Crystal record: SrCa4CdTe6 (C2/m)

SrCa4CdTe6 was modelled from SrCa5Se6 (C2/m) by replacing 20% of the Ca by Cd in an ordered pattern, then replacing Se by Te.

How was it computed?
HSE06: hybrid DFT (our DFT code), gave the structure
r2SCAN: meta-GGA DFT (our DFT code), relaxed for itself
HISS+SOC: hybrid DFT (our DFT code), relaxed for itself

Computing times, on virtual CPUs of a shared AMD EPYC server
Method | k-points | One run
HSE06 (our DFT code) | 4×4×4 | 60 s on 6 CPUs
r2SCAN (our DFT code) | 4×4×4 | 2 min on 1 CPU
SCAN (GPAW) | 4×4×4 | not given
TASK (GPAW) | 4×4×4 | not given
HISS+SOC (our DFT code) | 3×3×3 | 3.7 min on 8 CPUs
One run is the wall time to compute the 12-atom cell from scratch, at fixed geometry with those k-points, plus any analysis of its bands, orbitals and charges, which differs between methods. Semilocal runs correct the energies, forces and stresses of HISS+SOC (our DFT code) for a coarse k-mesh, and a single run's time leaves them out.

HISS is a doubly range-separated hybrid on PBE, with exact exchange only at middle range.

Where are the atoms?
The crystal is monoclinic (C2/m). Its primitive cell in POSCAR format:
SrCa4CdTe6
1.0
-1.2694 3.6864 -6.8121
-1.2694 3.6864 6.8121
7.7961 0.0093 0
Cd Ca Te Sr
1 4 6 1
Direct
0.5 0.5 0.5
0.6683 0.3317 0
0.3317 0.6683 0
0.8342 0.1658 0.5
0.1658 0.8342 0.5
0.2648 0.2648 0.7375
0.7352 0.7352 0.2625
0.9097 0.5745 0.7434
0.0903 0.4255 0.2566
0.4255 0.0903 0.2566
0.5745 0.9097 0.7434
0 0 0

What is known of its stability?
At 0 K, HSE06 finds no imaginary vibration at the zone centre.

What does the calculation predict?
Property | Method and value
Band gap (eV) | HSE06 gives 2.19, r2SCAN gives 1.81, HISS+SOC gives 2.21
Formation energy (eV/atom) | HSE06 gives −1.596, r2SCAN gives −1.663
Volume per atom (Å³) | HSE06 gives 32.64, r2SCAN gives 32.72, HISS+SOC gives 32.66
Harmonic-mean electron mass (m_e) | r2SCAN gives 1.012
Harmonic-mean hole mass (m_e) | r2SCAN gives 0.39, HISS+SOC gives 0.35

In HSE06 the gap is nearly direct. Local-orbital rev-vdW-DF2 in the program CP2K disagrees on the band gap, giving 1.23 eV. All-electron LDA in the program FLEUR disagrees on the band gap, giving 1.24 eV.